Relaxed structures: Mg2Pd3Si

In Mg2Pd3Si, one Si atom in 4 was replaced by Al, Ge or Bi. All runs used one cell of 24 atoms, in which the atoms and the lattice relaxed.

Mg2Pd3Si (R-3m), relaxed in PBEsol:
{"group": "R-3m", "cell": {"a": 5.397, "c": 11.245}, "sites": [["Mg", "6c", 0, 0, 0.3728], ["Pd", "9d", 0, 0.5, 0.5], ["Si", "3a", 0, 0, 0]]}

Mg2Pd3Si (R-3m), relaxed in HSE06:
{"group": "R-3m", "cell": {"a": 5.448, "c": 11.205}, "sites": [["Mg", "6c", 0, 0, 0.3716], ["Pd", "9d", 0, 0.5, 0.5], ["Si", "3a", 0, 0, 0]]}

Al substituting for Si in Mg2Pd3Si (R-3m), 1 in 4, relaxed in r2SCAN:
{"group": "R-3m", "cell": {"a": 10.873, "c": 11.315}, "sites": [["Al", "3a", 0, 0, 0], ["Mg", "6c", 0, 0, 0.3738], ["Mg", "18h", 0.0002, 0.5001, 0.6277], ["Pd", "18g", 0, 0.2496, 0.5], ["Pd", "18h", 0.0836, 0.1672, 0.1711], ["Si", "9e", 0, 0.5, 0]]}

Al substituting for Si in Mg2Pd3Si (R-3m), 1 in 4, relaxed in PBEsol:
{"group": "R-3m", "cell": {"a": 10.814, "c": 11.296}, "sites": [["Al", "3a", 0, 0, 0], ["Mg", "6c", 0, 0, 0.3744], ["Mg", "18h", 0.0002, 0.5001, 0.3728], ["Pd", "18g", 0, 0.2497, 0.5], ["Pd", "18h", 0.0835, 0.167, 0.1714], ["Si", "9e", 0, 0.5, 0]]}

Al substituting for Si in Mg2Pd3Si (R-3m), 1 in 4, relaxed in HSE06:
{"group": "R-3m", "cell": {"a": 10.921, "c": 11.247}, "sites": [["Al", "3a", 0, 0, 0], ["Mg", "6c", 0, 0, 0.3732], ["Mg", "18h", 0.001, 0.5005, 0.3717], ["Pd", "18g", 0, 0.2496, 0.5], ["Pd", "18h", 0.0836, 0.1672, 0.1712], ["Si", "9e", 0, 0.5, 0]]}

Ge substituting for Si in Mg2Pd3Si (R-3m), 1 in 4, relaxed in r2SCAN:
{"group": "R-3m", "cell": {"a": 10.865, "c": 11.342}, "sites": [["Ge", "3a", 0, 0, 0], ["Mg", "6c", 0, 0, 0.3739], ["Mg", "18h", 0.001, 0.5005, 0.3718], ["Pd", "18g", 0, 0.2501, 0.5], ["Pd", "18h", 0.0837, 0.1674, 0.1722], ["Si", "9e", 0, 0.5, 0]]}

Ge substituting for Si in Mg2Pd3Si (R-3m), 1 in 4, relaxed in PBEsol:
{"group": "R-3m", "cell": {"a": 10.807, "c": 11.317}, "sites": [["Ge", "3a", 0, 0, 0], ["Mg", "6c", 0, 0, 0.3744], ["Mg", "18h", 0.001, 0.5005, 0.3723], ["Pd", "18g", 0, 0.2501, 0.5], ["Pd", "18h", 0.0837, 0.1673, 0.1719], ["Si", "9e", 0, 0.5, 0]]}

Ge substituting for Si in Mg2Pd3Si (R-3m), 1 in 4, relaxed in HSE06:
{"group": "R-3m", "cell": {"a": 10.91, "c": 11.28}, "sites": [["Ge", "3a", 0, 0, 0], ["Mg", "6c", 0, 0, 0.3732], ["Mg", "18h", 0.0008, 0.5004, 0.371], ["Pd", "18g", 0, 0.2501, 0.5], ["Pd", "18h", 0.0837, 0.1675, 0.1724], ["Si", "9e", 0, 0.5, 0]]}

Bi substituting for Si in Mg2Pd3Si (R-3m), 1 in 4, relaxed in r2SCAN:
{"group": "R-3m", "cell": {"a": 10.909, "c": 11.699}, "sites": [["Bi", "3a", 0, 0, 0], ["Mg", "6c", 0, 0, 0.3791], ["Mg", "18h", 0.0113, 0.5056, 0.3705], ["Pd", "18g", 0, 0.2513, 0.5], ["Pd", "18h", 0.0844, 0.1688, 0.1865], ["Si", "9e", 0, 0.5, 0]]}

Bi substituting for Si in Mg2Pd3Si (R-3m), 1 in 4, relaxed in PBEsol:
{"group": "R-3m", "cell": {"a": 10.851, "c": 11.66}, "sites": [["Bi", "3a", 0, 0, 0], ["Mg", "6c", 0, 0, 0.3794], ["Mg", "18h", 0.0106, 0.5053, 0.371], ["Pd", "18g", 0, 0.2512, 0.5], ["Pd", "18h", 0.0843, 0.1687, 0.1858], ["Si", "9e", 0, 0.5, 0]]}

Bi substituting for Si in Mg2Pd3Si (R-3m), 1 in 4, relaxed in HSE06:
{"group": "R-3m", "cell": {"a": 10.957, "c": 11.621}, "sites": [["Bi", "3a", 0, 0, 0], ["Mg", "6c", 0, 0, 0.3784], ["Mg", "18h", 0.0107, 0.5053, 0.3696], ["Pd", "18g", 0, 0.2514, 0.5], ["Pd", "18h", 0.0844, 0.1688, 0.1865], ["Si", "9e", 0, 0.5, 0]]}
